Relaxed structures: CuPtF6

One point defect at a time was put into CuPtF6: Cu vacancy; Cu interstitial; Pt interstitial. The perfect cell has 48 atoms. Its lattice was held, and the atoms relaxed.

A neutral Cu vacancy in CuPtF6 (P-31c), 48-atom cell, spin-polarized, relaxed in r2SCAN:
{"group": "R32", "cell": {"a": 8.439, "c": 27.776}, "sites": [["Cu", "6c", 0, 0, 0.3334], ["Cu", "9e", 0, 0.3318, 0.5], ["F", "18f", 0.0983, 0.8831, 0.7091], ["F", "18f", 0.0985, 0.5606, 0.5428], ["F", "18f", 0.0998, 0.5656, 0.7106], ["F", "18f", 0.1043, 0.2281, 0.2072], ["F", "18f", 0.1057, 0.2184, 0.3754], ["F", "18f", 0.1068, 0.8838, 0.5426], ["Pt", "18f", 0.0025, 0.6593, 0.0832]]}

A neutral Cu vacancy in CuPtF6 (P-31c), 48-atom cell, spin-polarized, relaxed in PBEsol:
{"group": "R32", "cell": {"a": 8.469, "c": 27.732}, "sites": [["Cu", "6c", 0, 0, 0.1664], ["Cu", "9d", 0, 0.3327, 0], ["F", "18f", 0.0972, 0.8802, 0.2098], ["F", "18f", 0.1001, 0.5593, 0.0424], ["F", "18f", 0.1001, 0.5661, 0.2112], ["F", "18f", 0.1067, 0.8831, 0.0416], ["F", "18f", 0.1067, 0.2258, 0.7078], ["F", "18f", 0.1084, 0.2202, 0.8768], ["Pt", "18f", 0.0021, 0.6602, 0.584]]}

A neutral Cu interstitial in CuPtF6 (P-31c), 48-atom cell, spin-polarized, relaxed in r2SCAN:
{"group": "R32", "cell": {"a": 8.439, "c": 27.776}, "sites": [["Cu", "3a", 0, 0, 0], ["Cu", "3b", 0, 0, 0.5], ["Cu", "6c", 0, 0, 0.1673], ["Cu", "9d", 0, 0.3603, 0], ["F", "18f", 0.1013, 0.5437, 0.7075], ["F", "18f", 0.1021, 0.8791, 0.2087], ["F", "18f", 0.1028, 0.5617, 0.3759], ["F", "18f", 0.1042, 0.8848, 0.876], ["F", "18f", 0.1043, 0.8861, 0.3768], ["F", "18f", 0.11, 0.555, 0.2077], ["Pt", "18f", 0.0013, 0.6627, 0.249]]}

A neutral Cu interstitial in CuPtF6 (P-31c), 48-atom cell, spin-polarized, relaxed in PBEsol:
{"group": "R32", "cell": {"a": 8.469, "c": 27.732}, "sites": [["Cu", "3a", 0, 0, 0], ["Cu", "3b", 0, 0, 0.5], ["Cu", "6c", 0, 0, 0.3328], ["Cu", "9e", 0, 0.3592, 0.5], ["F", "18f", 0.1003, 0.5549, 0.8758], ["F", "18f", 0.1019, 0.8797, 0.7086], ["F", "18f", 0.1027, 0.8817, 0.8775], ["F", "18f", 0.1046, 0.5495, 0.2081], ["F", "18f", 0.1081, 0.8877, 0.3757], ["F", "18f", 0.1087, 0.8846, 0.041], ["Pt", "18f", 0.0013, 0.6702, 0.5845]]}

A neutral Pt interstitial in CuPtF6 (P-31c), 48-atom cell, spin-polarized, relaxed in r2SCAN:
{"group": "R32", "cell": {"a": 8.439, "c": 27.776}, "sites": [["Cu", "3b", 0, 0, 0.5], ["Cu", "6c", 0, 0, 0.1669], ["Cu", "9d", 0, 0.367, 0], ["F", "18f", 0.0902, 0.531, 0.7114], ["F", "18f", 0.0997, 0.5642, 0.3747], ["F", "18f", 0.1029, 0.8877, 0.3783], ["F", "18f", 0.104, 0.8851, 0.2092], ["F", "18f", 0.1057, 0.8841, 0.8753], ["F", "18f", 0.1087, 0.556, 0.206], ["Pt", "3a", 0, 0, 0], ["Pt", "18f", 0.0016, 0.6718, 0.5812]]}

A neutral Pt interstitial in CuPtF6 (P-31c), 48-atom cell, spin-polarized, relaxed in PBEsol:
{"group": "R32", "cell": {"a": 8.469, "c": 27.732}, "sites": [["Cu", "3a", 0, 0, 0], ["Cu", "6c", 0, 0, 0.3335], ["Cu", "9e", 0, 0.3655, 0.5], ["F", "18f", 0.0946, 0.5386, 0.2115], ["F", "18f", 0.0981, 0.558, 0.875], ["F", "18f", 0.1035, 0.8852, 0.8789], ["F", "18f", 0.1047, 0.886, 0.7087], ["F", "18f", 0.108, 0.8831, 0.0394], ["F", "18f", 0.1089, 0.8864, 0.3752], ["Pt", "3b", 0, 0, 0.5], ["Pt", "18f", 0.0004, 0.6681, 0.081]]}
